Relaxed structures: GeSi3

Films of GeSi3 with (001) faces were cut to different thicknesses. Hydrogen caps every broken bond. Indices refer to the conventional cell of the ordered crystal (C2/m). On the cubic axes of the simpler crystal in which Si and Ge aren't told apart, (001) is of the type {311}. The in-plane lattice was held at the bulk's, and all atoms relaxed.

The (001) surface of GeSi3 (C2/m), 6.7 Å film, hydrogen-capped, relaxed in PBE (GPAW):
14
Lattice="3.9205 0 0 -1.9602 6.4981 0 0 0 20.1738" pbc="T T F"
H -0.755 3.181 6.527
H 0.755 3.181 6.527
H 0 0.196 6.555
Ge 1.96 3.576 7.409
Si 1.96 5.943 7.862
Si 1.96 0.015 9.07
Si 1.96 2.35 9.487
Si 0 2.962 10.687
Si 0 5.297 11.104
Si 1.96 5.867 12.312
Ge 0 1.736 12.765
H 1.206 2.131 13.647
H 2.715 2.131 13.647
H 1.96 5.116 13.618

The (001) surface of GeSi3 (C2/m), 13.4 Å film, hydrogen-capped, relaxed in PBE (GPAW):
22
Lattice="3.9205 0 0 -1.9602 6.4981 0 0 0 26.8531" pbc="T T F"
H -0.753 3.199 6.506
H 0.753 3.199 6.506
H 0 0.215 6.587
Ge 1.96 3.581 7.392
Si 1.96 5.942 7.883
Si 1.96 0.014 9.094
Si 1.96 2.356 9.471
Si 0 2.969 10.668
Si 0 5.296 11.138
Si 1.96 5.855 12.372
Ge 0 1.751 12.758
Ge 1.96 2.375 14.095
Si 1.96 4.769 14.481
Si 0 5.328 15.715
Si 1.96 1.157 16.185
Si 0 1.77 17.382
Si 0 4.112 17.759
Si 1.96 4.682 18.97
Ge 0 0.544 19.461
H 1.207 0.926 20.347
H 2.713 0.926 20.347
H 1.96 3.911 20.266

The (001) surface of GeSi3 (C2/m), 20.0 Å film, hydrogen-capped, relaxed in PBE (GPAW):
30
Lattice="3.9205 0 0 -1.9602 6.4981 0 0 0 33.5323" pbc="T T F"
H -0.753 3.206 6.503
H 0.753 3.206 6.503
H 0 0.221 6.599
Ge 1.96 3.584 7.39
Si 1.96 5.943 7.891
Si 1.96 0.014 9.103
Si 1.96 2.358 9.469
Si 0 2.972 10.664
Si 0 5.296 11.148
Si 1.96 5.855 12.384
Ge 0 1.754 12.751
Ge 1.96 2.379 14.085
Si 1.96 4.769 14.498
Si 0 5.326 15.738
Si 1.96 1.162 16.172
Si 0 1.777 17.361
Si 0 4.112 17.794
Si 1.96 4.669 19.034
Ge 0 0.561 19.447
Ge 1.96 1.186 20.781
Si 1.96 3.583 21.148
Si 0 4.141 22.384
Si 0 6.466 22.868
Si 0 0.581 24.064
Si 0 2.925 24.429
Si 1.96 3.495 25.641
Ge 1.96 5.854 26.142
H 1.96 2.719 26.933
H -0.753 6.232 27.029
H 0.753 6.232 27.029
